Relaxed structures: MgLa

In MgLa, every Mg atom was replaced by Ag, Cd or In. Each began in the structure of MgLa, and the atoms and the lattice relaxed within its symmetry.

MgLa (Pm-3m), relaxed in rVV10 (Quantum ESPRESSO):
{"group": "Pm-3m", "cell": {"a": 3.96}, "sites": [["La", "1b", 0.5, 0.5, 0.5], ["Mg", "1a", 0, 0, 0]]}

MgLa (Pm-3m), relaxed in optB88-vdW (SIESTA):
{"group": "Pm-3m", "cell": {"a": 3.946}, "sites": [["La", "1b", 0.5, 0.5, 0.5], ["Mg", "1a", 0, 0, 0]]}

AgLa (Pm-3m), relaxed in optB88-vdW (SIESTA):
{"group": "Pm-3m", "cell": {"a": 3.796}, "sites": [["Ag", "1a", 0, 0, 0], ["La", "1b", 0.5, 0.5, 0.5]]}

CdLa (Pm-3m), relaxed in r2SCAN (VASP):
{"group": "Pm-3m", "cell": {"a": 3.932}, "sites": [["Cd", "1a", 0, 0, 0], ["La", "1b", 0.5, 0.5, 0.5]]}

CdLa (Pm-3m), relaxed in optB88-vdW (SIESTA):
{"group": "Pm-3m", "cell": {"a": 3.9}, "sites": [["Cd", "1a", 0, 0, 0], ["La", "1b", 0.5, 0.5, 0.5]]}

InLa (Pm-3m), relaxed in rVV10 (Quantum ESPRESSO):
{"group": "Pm-3m", "cell": {"a": 3.968}, "sites": [["In", "1a", 0, 0, 0], ["La", "1b", 0.5, 0.5, 0.5]]}

InLa (Pm-3m), relaxed in optB88-vdW (SIESTA):
{"group": "Pm-3m", "cell": {"a": 3.959}, "sites": [["In", "1a", 0, 0, 0], ["La", "1b", 0.5, 0.5, 0.5]]}

InLa (Pm-3m), held on the lattice of MgLa, relaxed in r2SCAN (VASP):
{"group": "Pm-3m", "cell": {"a": 3.979}, "sites": [["In", "1a", 0, 0, 0], ["La", "1b", 0.5, 0.5, 0.5]]}

InLa (Pm-3m), held on the lattice of MgLa, relaxed in PBEsol (VASP):
{"group": "Pm-3m", "cell": {"a": 3.908}, "sites": [["In", "1a", 0, 0, 0], ["La", "1b", 0.5, 0.5, 0.5]]}

InLa (Pm-3m), held on the lattice of MgLa, relaxed in optB88-vdW (SIESTA):
{"group": "Pm-3m", "cell": {"a": 3.945}, "sites": [["In", "1a", 0, 0, 0], ["La", "1b", 0.5, 0.5, 0.5]]}
